Relaxed structures: B3N2As

Biaxial strain was applied to B3N2As in the (001) plane. Positive strain is tensile. Indices refer to the conventional cell of the ordered crystal (I-4m2). The atoms and the rest of the lattice relaxed, so that the only stress is the imposed one.

B3N2As (I-4m2), -1.6% biaxial strain in the (001) plane, relaxed in PBEsol (Quantum ESPRESSO):
{"group": "I-4m2", "cell": {"a": 2.786, "c": 12.224}, "sites": [["As", "2d", 0, 0.5, 0.75], ["B", "2a", 0, 0, 0], ["B", "4e", 0, 0, 0.3609], ["N", "4f", 0, 0.5, 0.07]]}

B3N2As (I-4m2), -1.6% biaxial strain in the (001) plane, relaxed in PBE (VASP):
{"group": "I-4m2", "cell": {"a": 2.806, "c": 12.314}, "sites": [["As", "2d", 0, 0.5, 0.75], ["B", "2a", 0, 0, 0], ["B", "4e", 0, 0, 0.3608], ["N", "4f", 0, 0.5, 0.0699]]}

B3N2As (I-4m2), -0.8% biaxial strain in the (001) plane, relaxed in PBEsol (Quantum ESPRESSO):
{"group": "I-4m2", "cell": {"a": 2.808, "c": 12.175}, "sites": [["As", "2d", 0, 0.5, 0.75], ["B", "2a", 0, 0, 0], ["B", "4e", 0, 0, 0.3608], ["N", "4f", 0, 0.5, 0.0699]]}

B3N2As (I-4m2), -0.8% biaxial strain in the (001) plane, relaxed in PBE (VASP):
{"group": "I-4m2", "cell": {"a": 2.829, "c": 12.267}, "sites": [["As", "2d", 0, 0.5, 0.75], ["B", "2a", 0, 0, 0], ["B", "4e", 0, 0, 0.3607], ["N", "4f", 0, 0.5, 0.0699]]}

B3N2As (I-4m2), +0.8% biaxial strain in the (001) plane, relaxed in PBEsol (Quantum ESPRESSO):
{"group": "I-4m2", "cell": {"a": 2.853, "c": 12.076}, "sites": [["As", "2d", 0, 0.5, 0.75], ["B", "2a", 0, 0, 0], ["B", "4e", 0, 0, 0.3606], ["N", "4f", 0, 0.5, 0.0697]]}

B3N2As (I-4m2), +0.8% biaxial strain in the (001) plane, relaxed in PBE (VASP):
{"group": "I-4m2", "cell": {"a": 2.874, "c": 12.173}, "sites": [["As", "2d", 0, 0.5, 0.75], ["B", "2a", 0, 0, 0], ["B", "4e", 0, 0, 0.3604], ["N", "4f", 0, 0.5, 0.0697]]}

B3N2As (I-4m2), +1.6% biaxial strain in the (001) plane, relaxed in PBEsol (Quantum ESPRESSO):
{"group": "I-4m2", "cell": {"a": 2.876, "c": 12.026}, "sites": [["As", "2d", 0, 0.5, 0.75], ["B", "2a", 0, 0, 0], ["B", "4e", 0, 0, 0.3605], ["N", "4f", 0, 0.5, 0.0696]]}

B3N2As (I-4m2), +1.6% biaxial strain in the (001) plane, relaxed in PBE (VASP):
{"group": "I-4m2", "cell": {"a": 2.897, "c": 12.126}, "sites": [["As", "2d", 0, 0.5, 0.75], ["B", "2a", 0, 0, 0], ["B", "4e", 0, 0, 0.3603], ["N", "4f", 0, 0.5, 0.0696]]}

B3N2As (I-4m2), +1.6% biaxial strain in the (001) plane, other dimensions held, relaxed in PBEsol (Quantum ESPRESSO):
{"group": "I-4m2", "cell": {"a": 2.876, "c": 12.125}, "sites": [["As", "2d", 0, 0.5, 0.75], ["B", "2a", 0, 0, 0], ["B", "4e", 0, 0, 0.3603], ["N", "4f", 0, 0.5, 0.0697]]}

B3N2As (I-4m2), +1.6% biaxial strain in the (001) plane, other dimensions held, relaxed in PBE (VASP):
{"group": "I-4m2", "cell": {"a": 2.897, "c": 12.22}, "sites": [["As", "2d", 0, 0.5, 0.75], ["B", "2a", 0, 0, 0], ["B", "4e", 0, 0, 0.3602], ["N", "4f", 0, 0.5, 0.0697]]}
